Computed properties of HfZrSe3Te3 (Pm)

This crystal was built from HfZrSe3S3 (Pm; itself made from ZrSe3 by substitution) by replacing S by Te.

We optimised the atoms and lattice with plane-wave PBE+D3(BJ) in VASP, keeping the symmetry.

Computing times, on virtual CPUs of a shared server
Method | k-points | One run
PBE+D3(BJ) (VASP) | 8×11×5 | 3.1 min on 4 CPUs
One run is the wall time to compute the 8-atom cell from scratch, at fixed geometry with those k-points, plus any analysis of its bands, orbitals and charges, which differs between methods.

The density of states is a broadened average over interpolated bands, and can be 20% or more from the value at the Fermi level itself.

Property | PBE+D3(BJ)
Formation energy (eV/atom) | −0.829
Volume per atom (Å³) | 25.78
Density of states at E_F (states/eV per atom) | 0.23

It has no band gap in PBE+D3(BJ), and the states at the Fermi level are mainly Te p and Hf d.

The crystal is monoclinic (Pm). Its primitive cell in extended XYZ format, in Å:
8
Lattice="5.7396 0 0.0021 0 3.7545 0 -1.3407 0 9.5709" pbc="T T T"
Te 5.059 0 1.459
Te 2.205 0 1.582
Te 3.629 0 5.432
Se -0.434 1.877 7.969
Se 1.964 1.877 7.945
Se 0.749 1.877 4.324
Zr 0.753 0 6.352
Hf 3.671 1.877 3.229